Relaxed structures from a DFT study of Zn on In's site in InP (F-43m)

They can include metastable forms and reference structures, such as a clean host or a free molecule. Learned potentials proposed many of the starting structures, and made any amorphous part.

A periodic cell (In26P27Zn, charge -1), relaxed in r2SCAN+rVV10:
54
Lattice="-8.8286 0 8.8286 0 8.8286 8.8286 -8.8286 8.8286 0" pbc="T T T"
In -5.891 2.952 2.941
P -4.412 4.418 4.415
P -7.359 7.358 4.405
P -10.301 10.302 4.411
In -2.939 2.952 5.89
In -5.888 5.899 5.885
In -8.829 8.832 5.879
P -7.354 4.411 7.355
P -10.3 7.35 7.355
P -4.406 7.356 7.36
P -13.245 10.301 7.356
P -7.354 10.3 7.356
P -10.296 13.253 7.359
In -8.829 5.881 8.829
In -11.777 8.831 8.827
In -5.879 8.832 8.829
In -14.752 11.74 8.85
In -8.828 11.78 8.829
Zn -8.826 17.646 8.83
In -11.739 14.752 8.859
P -16.281 10.214 10.202
P -10.223 16.271 10.223
P -10.304 4.411 10.305
P -13.251 7.359 10.298
P -7.354 7.352 10.303
P -10.301 10.299 10.303
P -4.412 10.301 10.305
P -13.245 13.236 10.289
P -7.357 13.252 10.298
In -14.755 8.865 11.73
In -17.634 11.739 11.732
In -8.861 14.751 11.738
In -11.74 17.639 11.74
In -11.771 5.902 11.77
In -8.828 8.831 11.778
In -11.78 11.779 11.78
In -14.709 14.707 11.777
P -13.241 10.28 13.244
P -7.354 10.3 13.248
P -16.197 13.236 13.241
P -10.286 13.234 13.248
P -13.24 16.19 13.243
P -10.298 7.358 13.254
In -14.705 11.779 14.705
In -11.777 14.705 14.708
In -17.625 14.754 14.747
In -14.743 17.638 14.744
In -11.732 8.865 14.756
In -8.852 11.736 14.754
P -13.238 13.234 16.2
P -10.201 10.21 16.287
P -16.261 16.272 16.264
In -11.733 11.737 17.637
In -14.746 14.752 17.625

A periodic cell (In26P27Zn, charge +1), relaxed in r2SCAN+rVV10:
54
Lattice="-8.8286 0 8.8286 0 8.8286 8.8286 -8.8286 8.8286 0" pbc="T T T"
In -5.851 2.947 2.984
In -5.804 8.642 3.025
P -4.412 4.491 4.417
P -7.451 7.369 4.387
P -10.331 10.317 4.365
In -3.014 8.645 5.816
In -2.973 2.953 5.851
In -5.85 6.01 5.857
In -8.874 8.899 5.874
In -5.895 11.757 5.898
In -8.785 14.609 5.89
In -8.734 2.965 6.001
P -7.333 4.612 7.322
P -10.333 7.406 7.324
P -13.288 10.316 7.321
P -7.354 10.283 7.36
P -10.307 13.187 7.35
P -4.378 7.369 7.463
In -5.996 2.979 8.71
In -8.829 6.024 8.827
In -11.782 8.9 8.781
In -8.825 11.753 8.833
In -5.882 14.605 8.789
In -11.66 2.969 8.934
In -5.872 8.897 8.881
In -11.762 14.612 8.874
Zn -8.798 17.128 8.857
P -8.019 1.636 9.627
P -13.273 7.37 10.202
P -10.332 4.611 10.328
P -7.324 7.402 10.334
P -10.297 10.283 10.303
P -4.363 10.314 10.341
P -13.316 13.147 10.296
P -7.34 13.187 10.318
P -10.28 16.091 10.298
In -8.935 2.975 11.656
In -11.806 6.009 11.802
In -8.781 8.895 11.787
In -11.761 11.757 11.76
In -8.865 14.605 11.778
In -14.716 14.693 11.767
In -11.746 17.591 11.751
P -13.238 10.274 13.248
P -16.185 13.147 13.17
P -13.242 16.146 13.243
P -10.201 7.365 13.278
P -7.324 10.312 13.298
P -10.299 13.147 13.318
In -11.769 14.695 14.717
In -14.735 17.59 14.739
P -13.165 13.146 16.19
P -16.191 16.089 16.201
P -9.65 10.433 16.846

A periodic cell (In63P64Zn, charge -1), relaxed in r2SCAN+rVV10:
128
Lattice="-11.7714 0 11.7714 0 11.7714 11.7714 -11.7714 11.7714 0" pbc="T T T"
Zn -0.001 0.002 0
In -5.882 2.94 2.94
P -4.415 4.417 4.415
P -7.359 7.361 4.413
P -10.303 10.3 4.405
P -13.245 13.244 4.405
In -8.834 2.94 5.892
In -2.939 2.941 5.88
In -5.887 5.891 5.886
In -8.835 8.836 5.879
In -11.774 11.772 5.874
P -7.358 4.417 7.357
P -10.302 7.357 7.354
P -4.414 7.361 7.358
P -13.245 10.299 7.354
P -7.357 10.302 7.356
P -16.188 13.243 7.355
P -10.302 13.242 7.354
P -13.243 16.189 7.355
In -5.891 2.94 8.833
In -8.834 5.883 8.833
In -2.938 5.895 8.834
In -11.775 8.828 8.827
In -5.881 8.836 8.834
In -14.717 11.771 8.826
In -8.828 11.774 8.827
In -11.771 14.717 8.826
P -10.3 4.407 10.299
P -13.243 7.354 10.3
P -7.356 7.356 10.302
P -16.189 10.299 10.298
P -10.3 10.299 10.3
P -4.406 10.3 10.302
P -19.137 13.243 10.299
P -13.244 13.243 10.299
P -7.355 13.242 10.302
P -16.187 16.189 10.3
P -10.3 16.188 10.3
P -13.242 19.139 10.3
In -11.773 5.874 11.772
In -14.717 8.827 11.769
In -8.828 8.827 11.774
In -17.668 11.772 11.769
In -11.772 11.772 11.772
In -5.875 11.771 11.774
In -20.644 14.671 11.795
In -14.716 14.717 11.773
In -8.827 14.717 11.77
In -17.658 17.657 11.78
In -11.772 17.669 11.771
In -14.672 20.642 11.799
P -13.245 4.407 13.244
P -16.189 7.357 13.242
P -10.301 7.354 13.243
P -19.138 10.301 13.241
P -13.244 10.299 13.243
P -7.355 10.299 13.245
P -22.158 13.155 13.155
P -16.188 13.242 13.242
P -10.3 13.243 13.244
P -4.407 13.243 13.245
P -19.142 16.172 13.234
P -13.243 16.188 13.243
P -7.356 16.189 13.243
P -16.174 19.14 13.236
P -10.301 19.138 13.242
P -13.157 22.158 13.157
In -14.711 5.884 14.71
In -17.664 8.837 14.709
In -11.77 8.827 14.717
In -20.644 11.797 14.671
In -14.716 11.774 14.716
In -8.827 11.77 14.717
In -23.519 14.671 14.67
In -17.665 14.714 14.714
In -11.773 14.717 14.716
In -20.601 17.648 14.714
In -14.717 17.663 14.716
In -8.835 17.665 14.709
In -17.651 20.598 14.717
In -11.8 20.642 14.672
In -14.673 23.517 14.672
P -13.242 7.357 16.189
P -16.188 10.302 16.187
P -10.299 10.299 16.189
P -19.142 13.234 16.173
P -13.242 13.242 16.189
P -7.356 13.242 16.188
P -22.081 16.172 16.173
P -16.185 16.181 16.186
P -10.301 16.188 16.187
P -19.13 19.125 16.185
P -13.236 19.139 16.174
P -16.174 22.078 16.174
In -20.601 14.714 17.649
In -14.709 8.837 17.664
In -17.658 11.781 17.657
In -11.77 11.771 17.669
In -14.714 14.714 17.666
In -23.534 17.658 17.657
In -17.657 17.654 17.657
In -11.781 17.657 17.658
In -20.598 20.598 17.664
In -14.717 20.597 17.65
In -17.657 23.535 17.657
P -13.242 10.3 19.139
P -16.174 13.234 19.142
P -10.299 13.243 19.137
P -19.129 16.181 19.129
P -13.234 16.171 19.142
P -22.078 19.14 19.141
P -16.185 19.125 19.13
P -19.14 22.078 19.14
In -14.672 11.797 20.644
In -17.65 14.714 20.601
In -11.796 14.671 20.644
In -14.714 17.647 20.601
In -20.598 17.663 20.598
In -23.515 20.643 20.643
In -17.664 20.597 20.598
In -20.642 23.517 20.642
P -16.173 16.171 22.081
P -19.141 19.14 22.078
P -13.156 13.156 22.159
P -22.157 22.159 22.158
In -14.672 14.67 23.519
In -17.657 17.657 23.534
In -20.642 20.643 23.515

A periodic cell (In26P27Zn, charge -1), relaxed in HSE06:
54
Lattice="-8.8286 0 8.8286 0 8.8286 8.8286 -8.8286 8.8286 0" pbc="T T T"
In -5.889 2.951 2.939
P -4.415 4.419 4.415
P -7.356 7.357 4.402
P -10.302 10.302 4.408
In -2.939 2.952 5.887
In -5.889 5.9 5.887
In -8.829 8.831 5.876
P -7.353 4.406 7.354
P -10.3 7.355 7.357
P -4.403 7.358 7.358
P -13.246 10.303 7.354
P -7.356 10.298 7.358
P -10.299 13.253 7.359
In -8.828 5.88 8.828
In -11.781 8.832 8.828
In -5.877 8.831 8.83
In -8.828 11.784 8.829
Zn -8.825 17.642 8.831
In -14.748 11.741 8.853
In -11.742 14.749 8.86
P -16.272 10.225 10.214
P -10.235 16.26 10.233
P -10.302 4.408 10.304
P -13.253 7.357 10.301
P -7.356 7.354 10.303
P -10.298 10.298 10.301
P -4.407 10.302 10.304
P -13.243 13.236 10.291
P -7.357 13.255 10.301
In -14.752 8.869 11.733
In -17.632 11.742 11.737
In -8.863 14.749 11.741
In -11.744 17.636 11.744
In -11.77 5.898 11.77
In -8.828 8.833 11.782
In -11.778 11.777 11.779
In -14.708 14.708 11.776
P -13.242 10.284 13.245
P -16.193 13.238 13.242
P -10.289 13.235 13.246
P -13.241 16.187 13.245
P -10.299 7.357 13.255
P -7.353 10.303 13.251
In -14.707 11.778 14.707
In -17.625 14.749 14.744
In -11.775 14.707 14.709
In -14.741 17.637 14.742
In -11.733 8.867 14.753
In -8.856 11.738 14.752
P -13.239 13.236 16.196
P -10.211 10.219 16.278
P -16.25 16.26 16.251
In -11.736 11.74 17.632
In -14.743 14.749 17.624

A periodic cell (In26P27Zn, net moment 1 μB), relaxed in HSE06:
54
Lattice="-8.8286 0 8.8286 0 8.8286 8.8286 -8.8286 8.8286 0" pbc="T T T"
In -5.886 2.946 2.943
P -4.412 4.403 4.417
P -7.357 7.342 4.41
P -10.299 10.284 4.413
In -5.887 5.892 5.888
In -8.826 8.824 5.883
In -11.769 11.772 5.888
P -7.354 4.396 7.358
P -10.299 7.34 7.358
P -4.406 7.342 7.361
P -13.243 10.283 7.357
P -7.353 10.287 7.357
P -10.297 13.232 7.359
In -8.826 5.878 8.83
In -11.774 8.824 8.831
In -5.879 8.825 8.828
In -8.827 11.77 8.831
Zn -8.823 17.631 8.834
In -14.748 11.735 8.851
In -11.744 14.736 8.855
P -16.27 10.201 10.214
P -10.229 16.241 10.229
P -10.298 4.396 10.303
P -13.246 7.342 10.301
P -7.353 7.342 10.304
P -10.3 10.286 10.306
P -4.409 10.285 10.304
P -13.245 13.22 10.295
P -7.357 13.234 10.302
In -14.747 8.853 11.739
In -17.634 11.735 11.737
In -8.855 14.738 11.746
In -11.742 17.637 11.744
In -11.768 5.891 11.772
In -8.827 8.825 11.779
In -11.777 11.77 11.782
In -14.709 14.704 11.776
P -13.239 10.269 13.246
P -7.353 10.285 13.249
P -16.19 13.22 13.241
P -13.241 16.174 13.245
P -10.296 7.342 13.252
P -10.289 13.221 13.251
In -14.703 11.769 14.708
In -17.63 14.737 14.741
In -11.773 14.704 14.712
In -14.742 17.637 14.744
In -11.734 8.854 14.753
In -8.85 11.734 14.754
P -13.235 13.221 16.196
P -10.207 10.197 16.28
P -16.255 16.24 16.258
In -11.733 11.735 17.637
In -14.739 14.738 17.633

A periodic cell (In26P27Zn, charge +1), relaxed in HSE06:
54
Lattice="-8.8286 0 8.8286 0 8.8286 8.8286 -8.8286 8.8286 0" pbc="T T T"
In -5.854 2.938 2.978
In -5.763 8.599 3.066
P -4.412 4.475 4.417
P -7.455 7.36 4.395
P -10.326 10.318 4.362
In -3.051 8.606 5.777
In -2.97 2.943 5.856
In -5.847 5.999 5.853
In -8.875 8.899 5.877
In -5.899 11.766 5.902
In -8.781 14.613 5.895
In -8.727 2.975 6.002
P -7.325 4.614 7.32
P -10.331 7.398 7.325
P -13.294 10.317 7.326
P -10.309 13.19 7.347
P -7.354 10.287 7.361
P -4.384 7.36 7.463
In -5.996 2.985 8.711
In -8.829 6.015 8.828
In -11.78 8.9 8.78
In -8.825 11.758 8.832
In -5.885 14.608 8.785
In -11.658 2.977 8.939
In -5.873 8.896 8.88
In -11.76 14.614 8.877
Zn -8.806 17.142 8.85
P -8.026 1.667 9.622
P -13.265 7.362 10.199
P -10.335 4.614 10.334
P -7.325 7.396 10.334
P -10.297 10.286 10.303
P -4.358 10.314 10.334
P -13.314 13.15 10.293
P -7.339 13.188 10.319
P -10.29 16.095 10.305
In -8.937 2.983 11.657
In -11.808 5.998 11.806
In -8.78 8.895 11.785
In -11.756 11.766 11.757
In -8.87 14.608 11.773
In -14.715 14.689 11.77
In -11.749 17.594 11.755
P -13.238 10.289 13.247
P -16.19 13.15 13.172
P -13.242 16.145 13.243
P -10.198 7.357 13.271
P -7.328 10.314 13.301
P -10.293 13.149 13.319
In -11.771 14.691 14.715
In -14.732 17.593 14.734
P -13.165 13.148 16.195
P -16.182 16.094 16.194
P -9.651 10.461 16.843

A periodic cell (In26P27Zn, charge -1), relaxed in DD-RSH-CAM:
54
Lattice="-8.8286 0 8.8286 0 8.8286 8.8286 -8.8286 8.8286 0" pbc="T T T"
In -5.89 2.951 2.939
P -4.415 4.419 4.415
P -7.356 7.358 4.401
P -10.302 10.302 4.409
In -2.939 2.952 5.887
In -5.889 5.9 5.887
In -8.828 8.831 5.875
P -7.353 4.407 7.354
P -10.3 7.355 7.357
P -4.402 7.358 7.357
P -13.246 10.304 7.354
P -7.356 10.298 7.358
P -10.299 13.254 7.359
In -8.828 5.879 8.828
In -11.781 8.832 8.828
In -5.877 8.831 8.829
In -8.828 11.784 8.829
Zn -8.825 17.639 8.831
In -14.747 11.742 8.853
In -11.745 14.747 8.86
P -16.268 10.231 10.217
P -10.242 16.255 10.239
P -10.302 4.409 10.304
P -13.254 7.357 10.301
P -7.356 7.354 10.303
P -10.298 10.299 10.301
P -4.408 10.302 10.304
P -13.244 13.236 10.292
P -7.357 13.255 10.301
In -14.75 8.869 11.734
In -17.632 11.743 11.738
In -8.863 14.747 11.743
In -11.747 17.636 11.746
In -11.77 5.899 11.77
In -8.828 8.832 11.782
In -11.778 11.776 11.779
In -14.709 14.708 11.776
P -13.242 10.284 13.245
P -16.193 13.237 13.241
P -10.289 13.235 13.247
P -13.241 16.187 13.245
P -10.3 7.357 13.256
P -7.353 10.304 13.251
In -14.707 11.777 14.707
In -17.625 14.747 14.742
In -11.775 14.706 14.709
In -14.738 17.637 14.739
In -11.734 8.868 14.752
In -8.856 11.74 14.751
P -13.239 13.236 16.196
P -16.244 16.255 16.245
P -10.215 10.223 16.275
In -11.737 11.741 17.632
In -14.741 14.746 17.624

A periodic cell (In26P27Zn, net moment 1 μB), relaxed in DD-RSH-CAM:
54
Lattice="-8.8286 0 8.8286 0 8.8286 8.8286 -8.8286 8.8286 0" pbc="T T T"
In -5.886 2.946 2.943
P -4.412 4.404 4.417
P -7.357 7.342 4.409
P -10.3 10.285 4.413
In -5.886 5.892 5.888
In -8.826 8.824 5.882
In -11.768 11.773 5.888
P -7.353 4.396 7.357
P -10.298 7.341 7.358
P -4.406 7.342 7.361
P -13.243 10.284 7.357
P -7.353 10.287 7.357
P -10.297 13.233 7.359
In -8.826 5.877 8.83
In -11.774 8.824 8.832
In -5.878 8.825 8.828
In -8.827 11.771 8.831
Zn -8.823 17.627 8.834
In -14.747 11.736 8.851
In -11.746 14.734 8.855
P -16.267 10.206 10.217
P -10.237 16.236 10.236
P -10.299 4.396 10.304
P -13.247 7.342 10.301
P -7.353 7.342 10.303
P -10.3 10.286 10.305
P -4.409 10.286 10.304
P -13.246 13.22 10.296
P -7.356 13.235 10.302
In -14.746 8.855 11.74
In -17.633 11.736 11.738
In -8.856 14.736 11.748
In -11.745 17.637 11.746
In -11.768 5.891 11.772
In -8.827 8.825 11.78
In -11.777 11.77 11.782
In -14.709 14.704 11.776
P -13.239 10.269 13.246
P -7.353 10.287 13.249
P -16.189 13.22 13.24
P -13.241 16.173 13.245
P -10.297 7.342 13.253
P -10.289 13.22 13.251
In -14.703 11.769 14.708
In -17.629 14.734 14.739
In -11.773 14.704 14.712
In -14.739 17.637 14.742
In -11.734 8.855 14.752
In -8.85 11.735 14.753
P -13.235 13.221 16.196
P -10.21 10.201 16.278
P -16.247 16.235 16.251
In -11.734 11.736 17.637
In -14.737 14.736 17.632

A periodic cell (In26P27Zn, charge +1), relaxed in DD-RSH-CAM:
54
Lattice="-8.8286 0 8.8286 0 8.8286 8.8286 -8.8286 8.8286 0" pbc="T T T"
In -5.853 2.938 2.98
In -5.786 8.625 3.044
P -4.412 4.477 4.417
P -7.455 7.365 4.387
P -10.324 10.32 4.361
In -3.033 8.627 5.795
In -2.971 2.943 5.855
In -5.844 6.008 5.851
In -8.874 8.899 5.875
In -5.898 11.762 5.9
In -8.779 14.607 5.89
In -8.729 2.973 6.005
P -7.324 4.618 7.317
P -10.332 7.399 7.325
P -13.294 10.318 7.327
P -10.31 13.19 7.347
P -7.354 10.287 7.361
P -4.377 7.365 7.465
In -5.998 2.984 8.712
In -8.829 6.015 8.828
In -11.781 8.9 8.781
In -8.825 11.758 8.832
In -5.881 14.603 8.783
In -11.655 2.975 8.937
In -5.873 8.896 8.88
In -11.764 14.608 8.88
Zn -8.804 17.125 8.852
P -8.023 1.66 9.624
P -13.272 7.367 10.198
P -10.338 4.618 10.336
P -7.325 7.396 10.334
P -10.297 10.286 10.303
P -4.358 10.315 10.333
P -13.318 13.145 10.296
P -7.338 13.188 10.319
P -10.302 16.086 10.316
In -8.936 2.981 11.654
In -11.81 6.007 11.809
In -8.78 8.895 11.786
In -11.758 11.762 11.758
In -8.872 14.602 11.778
In -14.715 14.689 11.77
In -11.752 17.596 11.758
P -13.239 10.284 13.247
P -16.187 13.145 13.168
P -13.242 16.146 13.243
P -10.196 7.362 13.278
P -7.33 10.316 13.302
P -10.296 13.145 13.323
In -11.771 14.691 14.715
In -14.729 17.595 14.732
P -13.162 13.143 16.191
P -16.171 16.085 16.182
P -9.648 10.456 16.847
